Relaxed structures: Ag2InBi3

In Ag2InBi3, every Ag atom was replaced by Ni, Cu, Pd or Au. Each began in the structure of Ag2InBi3, and the atoms and the lattice relaxed within its symmetry.

Ni2InBi3 (Amm2), unstable to distortion according to a learned potential, relaxed in PBEsol (GPAW):
{"group": "Amm2", "cell": {"a": 3.255, "b": 3.942, "c": 20.956}, "sites": [["Bi", "2a", 0, 0, 0.0032], ["Bi", "2a", 0, 0, 0.3758], ["Bi", "2b", 0.5, 0, 0.7625], ["In", "2b", 0.5, 0, 0.1425], ["Ni", "2a", 0, 0, 0.6562], ["Ni", "2b", 0.5, 0, 0.5597]]}

Cu2InBi3 (Amm2), unstable to distortion according to a learned potential, relaxed in PBEsol (GPAW):
{"group": "Amm2", "cell": {"a": 3.303, "b": 4.944, "c": 17.258}, "sites": [["Bi", "2a", 0, 0, 0.0095], ["Bi", "2a", 0, 0, 0.3864], ["Bi", "2b", 0.5, 0, 0.7736], ["Cu", "2a", 0, 0, 0.6361], ["Cu", "2b", 0.5, 0, 0.5268], ["In", "2b", 0.5, 0, 0.1676]]}

Pd2InBi3 (Amm2), unstable to distortion according to a learned potential, relaxed in PBEsol (GPAW):
{"group": "Amm2", "cell": {"a": 3.313, "b": 4.098, "c": 21.44}, "sites": [["Bi", "2a", 0, 0, 0.3728], ["Bi", "2a", 0, 0, 0.9952], ["Bi", "2b", 0.5, 0, 0.7731], ["In", "2b", 0.5, 0, 0.1393], ["Pd", "2a", 0, 0, 0.666], ["Pd", "2b", 0.5, 0, 0.5535]]}

Au2InBi3 (Amm2), unstable to distortion according to a learned potential, relaxed in PBEsol (GPAW):
{"group": "Amm2", "cell": {"a": 3.923, "b": 4.569, "c": 17.021}, "sites": [["Au", "2a", 0, 0, 0.6506], ["Au", "2b", 0.5, 0, 0.5179], ["Bi", "2a", 0, 0, 0.0112], ["Bi", "2a", 0, 0, 0.3761], ["Bi", "2b", 0.5, 0, 0.7849], ["In", "2b", 0.5, 0, 0.1594]]}

Ni2InBi3 (Amm2), held on the lattice of Ag2InBi3, relaxed in r2SCAN (VASP):
{"group": "Amm2", "cell": {"a": 3.446, "b": 5.092, "c": 18.216}, "sites": [["Bi", "2a", 0, 0, 0.0175], ["Bi", "2a", 0, 0, 0.4153], ["Bi", "2b", 0.5, 0, 0.7468], ["In", "2b", 0.5, 0, 0.1585], ["Ni", "2a", 0, 0, 0.6299], ["Ni", "2b", 0.5, 0, 0.5321]]}

Ni2InBi3 (Amm2), held on the lattice of Ag2InBi3, relaxed in PBEsol (GPAW):
{"group": "Amm2", "cell": {"a": 3.409, "b": 5.059, "c": 17.733}, "sites": [["Bi", "2a", 0, 0, 0.0154], ["Bi", "2a", 0, 0, 0.4069], ["Bi", "2b", 0.5, 0, 0.7546], ["In", "2b", 0.5, 0, 0.1612], ["Ni", "2a", 0, 0, 0.6323], ["Ni", "2b", 0.5, 0, 0.5294]]}
